Relaxed structures: In3GaAl2As6

Biaxial strain was applied to In3GaAl2As6 in the (001) plane. Positive strain is tensile. Indices refer to the conventional cell of the ordered crystal (Cm). The atoms and the rest of the lattice relaxed, so that the only stress is the imposed one.

In3GaAl2As6 (Cm), relaxed in PBEsol (GPAW):
{"group": "Cm", "cell": {"a": 13.779, "b": 4.156, "c": 11.752, "beta": 115.24}, "sites": [["Al", "2a", 0.3342, 0.5, 0.7872], ["Al", "2a", 0.4983, 0, 0.6235], ["As", "2a", 0.1681, 0.5, 0.8178], ["As", "2a", 0.1718, 0.5, 0.3336], ["As", "2a", 0.3315, 0, 0.1781], ["As", "2a", 0.3431, 0, 0.677], ["As", "2a", 0.492, 0.5, 0.9889], ["As", "2a", 0.4935, 0.5, 0.504], ["Ga", "2a", 0.3344, 0.5, 0.2972], ["In", "2a", 0.1674, 0, 0.9537], ["In", "2a", 0.1684, 0, 0.4648], ["In", "2a", 0.4973, 0, 0.1243]]}

In3GaAl2As6 (Cm), relaxed in vdW-DF-cx (VASP):
{"group": "Cm", "cell": {"a": 13.824, "b": 4.167, "c": 11.796, "beta": 115.25}, "sites": [["Al", "2a", 0.3342, 0.5, 0.7869], ["Al", "2a", 0.4981, 0, 0.6232], ["As", "2a", 0.1681, 0.5, 0.8169], ["As", "2a", 0.1725, 0.5, 0.3334], ["As", "2a", 0.3315, 0, 0.1794], ["As", "2a", 0.3436, 0, 0.6774], ["As", "2a", 0.4915, 0.5, 0.9884], ["As", "2a", 0.4928, 0.5, 0.5035], ["Ga", "2a", 0.3345, 0.5, 0.2975], ["In", "2a", 0.1676, 0, 0.9539], ["In", "2a", 0.1684, 0, 0.465], ["In", "2a", 0.4972, 0, 0.1245]]}

In3GaAl2As6 (Cm), relaxed in TPSS (VASP):
{"group": "Cm", "cell": {"a": 13.901, "b": 4.189, "c": 11.87, "beta": 115.26}, "sites": [["Al", "2a", 0.3345, 0.5, 0.7867], ["Al", "2a", 0.4982, 0, 0.6236], ["As", "2a", 0.1684, 0.5, 0.8159], ["As", "2a", 0.1722, 0.5, 0.3334], ["As", "2a", 0.3314, 0, 0.1796], ["As", "2a", 0.3442, 0, 0.6779], ["As", "2a", 0.4911, 0.5, 0.9875], ["As", "2a", 0.4927, 0.5, 0.5045], ["Ga", "2a", 0.3345, 0.5, 0.2983], ["In", "2a", 0.1676, 0, 0.9532], ["In", "2a", 0.1685, 0, 0.4655], ["In", "2a", 0.4968, 0, 0.124]]}

In3GaAl2As6 (Cm), -1.2% biaxial strain in the (001) plane, relaxed in HSE06 (VASP):
{"group": "Cm", "cell": {"a": 13.63, "b": 4.106, "c": 11.874, "beta": 115.11}, "sites": [["Al", "2a", 0.0016, 0.5, 0.3765], ["Al", "2a", 0.1653, 0, 0.2124], ["As", "2a", 0.0076, 0, 0.4967], ["As", "2a", 0.0091, 0, 0.0118], ["As", "2a", 0.1567, 0.5, 0.3229], ["As", "2a", 0.1689, 0.5, 0.8216], ["As", "2a", 0.3281, 0, 0.6666], ["As", "2a", 0.3323, 0, 0.1832], ["Ga", "2a", 0.1652, 0, 0.7026], ["In", "2a", 0.0021, 0.5, 0.8753], ["In", "2a", 0.3309, 0.5, 0.5345], ["In", "2a", 0.3321, 0.5, 0.0461]]}

In3GaAl2As6 (Cm), -1.2% biaxial strain in the (001) plane, relaxed in PBEsol (GPAW):
{"group": "Cm", "cell": {"a": 13.614, "b": 4.106, "c": 11.862, "beta": 115.1}, "sites": [["Al", "2a", 0.0014, 0.5, 0.3766], ["Al", "2a", 0.1654, 0, 0.2124], ["As", "2a", 0.0071, 0, 0.4966], ["As", "2a", 0.0087, 0, 0.0113], ["As", "2a", 0.1571, 0.5, 0.3232], ["As", "2a", 0.1691, 0.5, 0.8224], ["As", "2a", 0.3286, 0, 0.6665], ["As", "2a", 0.3325, 0, 0.1824], ["Ga", "2a", 0.1651, 0, 0.7029], ["In", "2a", 0.002, 0.5, 0.8753], ["In", "2a", 0.3309, 0.5, 0.5346], ["In", "2a", 0.3321, 0.5, 0.0459]]}

In3GaAl2As6 (Cm), -1.2% biaxial strain in the (001) plane, relaxed in r2SCAN (VASP):
{"group": "Cm", "cell": {"a": 13.637, "b": 4.109, "c": 11.888, "beta": 115.12}, "sites": [["Al", "2a", 0.0017, 0.5, 0.3767], ["Al", "2a", 0.1654, 0, 0.2126], ["As", "2a", 0.0078, 0, 0.4966], ["As", "2a", 0.0094, 0, 0.0122], ["As", "2a", 0.1565, 0.5, 0.3226], ["As", "2a", 0.1689, 0.5, 0.821], ["As", "2a", 0.3278, 0, 0.6667], ["As", "2a", 0.3324, 0, 0.1837], ["Ga", "2a", 0.165, 0, 0.7022], ["In", "2a", 0.0021, 0.5, 0.8752], ["In", "2a", 0.3309, 0.5, 0.5345], ["In", "2a", 0.3321, 0.5, 0.0459]]}

In3GaAl2As6 (Cm), +1.2% biaxial strain in the (001) plane, relaxed in HSE06 (VASP):
{"group": "Cm", "cell": {"a": 13.961, "b": 4.206, "c": 11.676, "beta": 115.4}, "sites": [["Al", "2a", 0.002, 0.5, 0.3762], ["Al", "2a", 0.1658, 0, 0.213], ["As", "2a", 0.0065, 0, 0.4956], ["As", "2a", 0.0079, 0, 0.0113], ["As", "2a", 0.1564, 0.5, 0.3227], ["As", "2a", 0.168, 0.5, 0.8209], ["As", "2a", 0.3276, 0, 0.6664], ["As", "2a", 0.3312, 0, 0.1828], ["Ga", "2a", 0.166, 0, 0.7024], ["In", "2a", 0.0033, 0.5, 0.8762], ["In", "2a", 0.3322, 0.5, 0.5356], ["In", "2a", 0.3331, 0.5, 0.0469]]}

In3GaAl2As6 (Cm), +1.2% biaxial strain in the (001) plane, relaxed in PBEsol (GPAW):
{"group": "Cm", "cell": {"a": 13.945, "b": 4.206, "c": 11.64, "beta": 115.36}, "sites": [["Al", "2a", 0.334, 0.5, 0.7869], ["Al", "2a", 0.498, 0, 0.6236], ["As", "2a", 0.1687, 0.5, 0.8178], ["As", "2a", 0.1721, 0.5, 0.3338], ["As", "2a", 0.3319, 0, 0.1784], ["As", "2a", 0.3434, 0, 0.6772], ["As", "2a", 0.4926, 0.5, 0.9892], ["As", "2a", 0.494, 0.5, 0.5045], ["Ga", "2a", 0.334, 0.5, 0.2972], ["In", "2a", 0.1669, 0, 0.9533], ["In", "2a", 0.1678, 0, 0.4643], ["In", "2a", 0.4967, 0, 0.1239]]}

In3GaAl2As6 (Cm), +1.2% biaxial strain in the (001) plane, relaxed in r2SCAN (VASP):
{"group": "Cm", "cell": {"a": 13.969, "b": 4.208, "c": 11.682, "beta": 115.38}, "sites": [["Al", "2a", 0.3341, 0.5, 0.7867], ["Al", "2a", 0.4979, 0, 0.6237], ["As", "2a", 0.1687, 0.5, 0.8167], ["As", "2a", 0.1727, 0.5, 0.3334], ["As", "2a", 0.332, 0, 0.1797], ["As", "2a", 0.3438, 0, 0.6776], ["As", "2a", 0.4918, 0.5, 0.9883], ["As", "2a", 0.4933, 0.5, 0.5045], ["Ga", "2a", 0.3341, 0.5, 0.2979], ["In", "2a", 0.167, 0, 0.9533], ["In", "2a", 0.1678, 0, 0.4643], ["In", "2a", 0.4966, 0, 0.1239]]}

In3GaAl2As6 (Cm), +2.4% biaxial strain in the (001) plane, relaxed in HSE06 (VASP):
{"group": "Cm", "cell": {"a": 14.127, "b": 4.255, "c": 11.573, "beta": 115.51}, "sites": [["Al", "2a", 0.0021, 0.5, 0.3761], ["Al", "2a", 0.1659, 0, 0.2133], ["As", "2a", 0.0061, 0, 0.4951], ["As", "2a", 0.0073, 0, 0.0111], ["As", "2a", 0.1562, 0.5, 0.3225], ["As", "2a", 0.1677, 0.5, 0.8207], ["As", "2a", 0.3274, 0, 0.6663], ["As", "2a", 0.3308, 0, 0.1827], ["Ga", "2a", 0.1664, 0, 0.7023], ["In", "2a", 0.0039, 0.5, 0.8765], ["In", "2a", 0.3326, 0.5, 0.5361], ["In", "2a", 0.3335, 0.5, 0.0473]]}

In3GaAl2As6 (Cm), +2.4% biaxial strain in the (001) plane, relaxed in PBEsol (GPAW):
{"group": "Cm", "cell": {"a": 14.11, "b": 4.256, "c": 11.528, "beta": 115.47}, "sites": [["Al", "2a", 0.3338, 0.5, 0.7866], ["Al", "2a", 0.4978, 0, 0.6237], ["As", "2a", 0.1691, 0.5, 0.8179], ["As", "2a", 0.1723, 0.5, 0.3339], ["As", "2a", 0.3323, 0, 0.1788], ["As", "2a", 0.3436, 0, 0.6774], ["As", "2a", 0.4932, 0.5, 0.9894], ["As", "2a", 0.4945, 0.5, 0.505], ["Ga", "2a", 0.3335, 0.5, 0.2972], ["In", "2a", 0.1665, 0, 0.9528], ["In", "2a", 0.1672, 0, 0.4639], ["In", "2a", 0.4962, 0, 0.1235]]}

In3GaAl2As6 (Cm), +2.4% biaxial strain in the (001) plane, relaxed in r2SCAN (VASP):
{"group": "Cm", "cell": {"a": 14.134, "b": 4.258, "c": 11.58, "beta": 115.5}, "sites": [["Al", "2a", 0.0022, 0.5, 0.3761], ["Al", "2a", 0.166, 0, 0.2136], ["As", "2a", 0.0063, 0, 0.495], ["As", "2a", 0.0076, 0, 0.0115], ["As", "2a", 0.156, 0.5, 0.3223], ["As", "2a", 0.1676, 0.5, 0.82], ["As", "2a", 0.3272, 0, 0.6665], ["As", "2a", 0.3308, 0, 0.1832], ["Ga", "2a", 0.1663, 0, 0.702], ["In", "2a", 0.0039, 0.5, 0.8765], ["In", "2a", 0.3327, 0.5, 0.5361], ["In", "2a", 0.3333, 0.5, 0.0471]]}

In3GaAl2As6 (Cm), +2.4% biaxial strain in the (001) plane, relaxed in vdW-DF-cx (VASP):
{"group": "Cm", "cell": {"a": 14.157, "b": 4.267, "c": 11.571, "beta": 115.48}, "sites": [["Al", "2a", 0.3337, 0.5, 0.7862], ["Al", "2a", 0.4977, 0, 0.6234], ["As", "2a", 0.1691, 0.5, 0.8169], ["As", "2a", 0.173, 0.5, 0.3338], ["As", "2a", 0.3323, 0, 0.18], ["As", "2a", 0.3441, 0, 0.6778], ["As", "2a", 0.4927, 0.5, 0.9889], ["As", "2a", 0.4937, 0.5, 0.5046], ["Ga", "2a", 0.3336, 0.5, 0.2975], ["In", "2a", 0.1667, 0, 0.9529], ["In", "2a", 0.1672, 0, 0.4641], ["In", "2a", 0.4961, 0, 0.1238]]}

In3GaAl2As6 (Cm), +2.4% biaxial strain in the (001) plane, relaxed in TPSS (VASP):
{"group": "Cm", "cell": {"a": 14.235, "b": 4.29, "c": 11.66, "beta": 115.51}, "sites": [["Al", "2a", 0.0022, 0.5, 0.3761], ["Al", "2a", 0.1657, 0, 0.2138], ["As", "2a", 0.0065, 0, 0.4946], ["As", "2a", 0.0077, 0, 0.0119], ["As", "2a", 0.1553, 0.5, 0.3217], ["As", "2a", 0.168, 0.5, 0.82], ["As", "2a", 0.3274, 0, 0.6661], ["As", "2a", 0.3306, 0, 0.1842], ["Ga", "2a", 0.1666, 0, 0.7018], ["In", "2a", 0.0042, 0.5, 0.8767], ["In", "2a", 0.3326, 0.5, 0.5353], ["In", "2a", 0.3333, 0.5, 0.0479]]}

In3GaAl2As6 (Cm), +2.4% biaxial strain in the (001) plane, other dimensions held, relaxed in HSE06 (VASP):
{"group": "Cm", "cell": {"a": 14.127, "b": 4.255, "c": 11.829, "beta": 115.79}, "sites": [["Al", "2a", 0.002, 0.5, 0.376], ["Al", "2a", 0.1658, 0, 0.213], ["As", "2a", 0.006, 0, 0.4952], ["As", "2a", 0.0077, 0, 0.0111], ["As", "2a", 0.1565, 0.5, 0.3228], ["As", "2a", 0.1677, 0.5, 0.8209], ["As", "2a", 0.3276, 0, 0.6665], ["As", "2a", 0.331, 0, 0.1821], ["Ga", "2a", 0.1662, 0, 0.7023], ["In", "2a", 0.0038, 0.5, 0.8768], ["In", "2a", 0.3323, 0.5, 0.5364], ["In", "2a", 0.3333, 0.5, 0.0471]]}

In3GaAl2As6 (Cm), +2.4% biaxial strain in the (001) plane, other dimensions held, relaxed in PBEsol (GPAW):
{"group": "Cm", "cell": {"a": 14.11, "b": 4.256, "c": 11.804, "beta": 115.77}, "sites": [["Al", "2a", 0.3339, 0.5, 0.7869], ["Al", "2a", 0.4979, 0, 0.6237], ["As", "2a", 0.1688, 0.5, 0.8185], ["As", "2a", 0.1721, 0.5, 0.3338], ["As", "2a", 0.3322, 0, 0.1785], ["As", "2a", 0.3433, 0, 0.6771], ["As", "2a", 0.4928, 0.5, 0.9895], ["As", "2a", 0.4944, 0.5, 0.5047], ["Ga", "2a", 0.3338, 0.5, 0.2972], ["In", "2a", 0.1666, 0, 0.9531], ["In", "2a", 0.1677, 0, 0.4636], ["In", "2a", 0.4964, 0, 0.1234]]}

In3GaAl2As6 (Cm), +2.4% biaxial strain in the (001) plane, other dimensions held, relaxed in r2SCAN (VASP):
{"group": "Cm", "cell": {"a": 14.134, "b": 4.258, "c": 11.837, "beta": 115.78}, "sites": [["Al", "2a", 0.3341, 0.5, 0.7868], ["Al", "2a", 0.4979, 0, 0.6239], ["As", "2a", 0.169, 0.5, 0.8173], ["As", "2a", 0.1726, 0.5, 0.3334], ["As", "2a", 0.3323, 0, 0.1797], ["As", "2a", 0.3438, 0, 0.6775], ["As", "2a", 0.492, 0.5, 0.9886], ["As", "2a", 0.4937, 0.5, 0.5048], ["Ga", "2a", 0.3339, 0.5, 0.2981], ["In", "2a", 0.1668, 0, 0.9531], ["In", "2a", 0.1677, 0, 0.4636], ["In", "2a", 0.4962, 0, 0.1233]]}
